Relaxed structures: CsF

In CsF, a fraction x of the F atoms was replaced by Cl. Every composition used one cell of 8 atoms with 4 of these sites, and the atoms and the lattice relaxed.

Cs4ClF3 (Pm-3m), unstable to distortion according to a learned potential, relaxed in LDA (CP2K):
{"group": "Pm-3m", "cell": {"a": 6.17}, "sites": [["Cl", "1b", 0.5, 0.5, 0.5], ["Cs", "1a", 0, 0, 0], ["Cs", "3c", 0, 0.5, 0.5], ["F", "3d", 0, 0, 0.5]]}

Cs2ClF (P4/mmm), relaxed in PBEsol (VASP):
{"group": "P4/mmm", "cell": {"a": 4.633, "c": 6.555}, "sites": [["Cl", "1b", 0, 0, 0.5], ["Cs", "1a", 0, 0, 0], ["Cs", "1d", 0.5, 0.5, 0.5], ["F", "1c", 0.5, 0.5, 0]]}

Cs2ClF (P4/mmm), relaxed in LDA (CP2K):
{"group": "P4/mmm", "cell": {"a": 4.545, "c": 6.431}, "sites": [["Cl", "1b", 0, 0, 0.5], ["Cs", "1a", 0, 0, 0], ["Cs", "1d", 0.5, 0.5, 0.5], ["F", "1c", 0.5, 0.5, 0]]}

Cs4Cl3F (Pm-3m), unstable to distortion according to a learned potential, relaxed in PBEsol (VASP):
{"group": "Pm-3m", "cell": {"a": 6.747}, "sites": [["Cl", "3d", 0, 0, 0.5], ["Cs", "1a", 0, 0, 0], ["Cs", "3c", 0, 0.5, 0.5], ["F", "1b", 0.5, 0.5, 0.5]]}

Cs4Cl3F (Pm-3m), unstable to distortion according to a learned potential, relaxed in LDA (CP2K):
{"group": "Pm-3m", "cell": {"a": 6.621}, "sites": [["Cl", "3d", 0, 0, 0.5], ["Cs", "1a", 0, 0, 0], ["Cs", "3c", 0, 0.5, 0.5], ["F", "1b", 0.5, 0.5, 0.5]]}
